RbInS2 (I4/mcm)

This crystal was built from TlInSe2 (I4/mcm) by replacing Se by S, then replacing Tl by Rb.

Our DFT code relaxed the cell in r2SCAN, with our DFT code's soft PAW datasets, plane waves to 500 eV, Gaussian smearing of 0.02 eV. That geometry also served for the hybrid HSE06@PBE (GPAW). A copy was also relaxed with PBEsol (our DFT code) and the machine-learned potential MACE-MPA-0.

Computing times, on virtual CPUs of a shared Intel Xeon (Granite Rapids) server
Method | k-points | One run
r2SCAN (our DFT code) | 5×5×5 | 69 s on 1 CPU
PBEsol (our DFT code) | 5×5×5 | 30 s on 1 CPU
r2SCAN (our DFT code, second run) | 5×5×5 | 37 s on 1 CPU
HSE06@PBE (GPAW) | 3×3×3 | not given
MACE-MPA-0 | n/a | under 1 s on 1 CPU
One run is the wall time to compute the 8-atom cell from scratch, at fixed geometry with those k-points, plus any analysis of its bands, orbitals and charges, which differs between methods.

The formation energy's elemental references include the S8 molecule.

{"space_group": "I4/mcm (No. 140)", "abc_angstrom": [8.075, 8.075, 6.792], "angles": [90, 90, 90], "sites": [["S", "8h", 0.161, 0.339, 0], ["In", "4b", 0, 0.5, 0.25], ["Rb", "4a", 0, 0, 0.25]]}

In has 4 S at 2.50 Å.

Property | r2SCAN | HSE06@PBE | PBEsol | MACE-MPA-0
Band gap (eV) | 2.72 | 3.16 | 2.15 | n/a
Formation energy (eV/atom) | −1.159 | n/a | −0.946 | −0.912
Volume per atom (Å³) | 27.68 | n/a | 26.65 | 28.91
Mean static permittivity | 7.7 | n/a | 8.5 | n/a
Bulk modulus (GPa) | n/a | n/a | 25 | 22
Harmonic-mean electron mass (m_e) | 0.306 | n/a | 0.272 | n/a
Harmonic-mean hole mass (m_e) | 0.83 | n/a | 0.72 | n/a

In r2SCAN the gap is direct; the valence edge is mainly S p; the conduction edge is mainly Rb s, S p, In s and S s.

A sample of this composition has been made, with a cell that fits C2/c (Huang et al., 2005).

At 0 K, r2SCAN finds no imaginary vibration at the zone centre.